Ca2MnI6 (R-3)

The starting structure is a calculated one, made by putting other elements into a structure from the Materials Project or the Crystallography Open Database and relaxing it with the learned potential PET-OMat.

Our DFT code relaxed the cell in r2SCAN+rVV10, with our DFT code's soft PAW datasets, plane waves to 500 eV, Gaussian smearing of 0.02 eV. That geometry also served for the hybrid HSE06 (VASP). A copy was also relaxed with rVV10 (our DFT code).

Computing times, on virtual CPUs of a shared AMD EPYC server
Method | k-points | One run
r2SCAN+rVV10 (our DFT code) | 4×4×4 | 50 s on 2 CPUs
r2SCAN+rVV10 (VASP) | 4×4×4 | not given
rVV10 (our DFT code) | 4×4×4 | 60 s on 1 CPU
r2SCAN+rVV10 (our DFT code, second run) | 4×4×4 | 33 s on 2 CPUs
HSE06 (VASP) | 2×2×2 | not given
HISS (our DFT code) | 2×2×2 | 52 s on 2 CPUs
PBEsol+DMFT (w2dynamics) | 6×6×6 | not given
One run is the wall time to compute the 9-atom cell from scratch, at fixed geometry with those k-points, plus any analysis of its bands, orbitals and charges, which differs between methods. DMFT's k-points and times are for primitive cells, which can have fewer atoms, and one run covers its bands and all the iterations of its loop.

Spin-orbit coupling is left out of the properties listed below, though the crystal holds I. The formation energy's elemental references include the I2 molecule and antiferromagnetic fcc Mn. Bulk Ca2MnI6 was computed with parallel spins. At its relaxed geometry under rVV10, the lower of two antiparallel starts ends within 15 meV per magnetic atom, so the true order is left open.

The crystal is trigonal (R-3). Its primitive cell in POSCAR format:
Ca2MnI6
1.0
3.7736 2.1787 6.9192
-3.7736 2.1787 6.9192
0 -4.3573 6.9192
Ca Mn I
2 1 6
Direct
0.6678 0.6678 0.6678
0.3322 0.3322 0.3322
0 0 0
0.3959 0.7678 0.0862
0.6041 0.2322 0.9138
0.7678 0.0862 0.3959
0.2322 0.9138 0.6041
0.0862 0.3959 0.7678
0.9138 0.6041 0.2322

At 0 K, rVV10 finds no imaginary vibration at the zone centre.

Property | Method and value
Band gap (eV) | r2SCAN+rVV10 gives 2.94, HSE06 gives 4.12, rVV10 gives 1.78
Formation energy (eV/atom) | r2SCAN+rVV10 gives −1.770, rVV10 gives −1.561
Spin moment per atom (μB) | r2SCAN+rVV10 gives 0.56, HSE06 gives 0.56, rVV10 gives 0.56
Volume per atom (Å³) | r2SCAN+rVV10 gives 37.92, rVV10 gives 37.82

In r2SCAN+rVV10 the valence edge is mainly I p and Mn d; the conduction edge is mainly Mn d. Dynamical mean-field theory (PBEsol+DMFT in w2dynamics; U = 6.8 eV and J = 0.76 eV on Mn d; a static U of 3 eV on I p) describes the paramagnet at 600 K. Such results depend on U and J, and a gap is typically 0.6 eV off. The paramagnet is an insulator, whose states are 20% Mn d just below the gap and 1% just above. It has a gap of about 4.1 eV and unscreened d moments of up to 4.9 μB.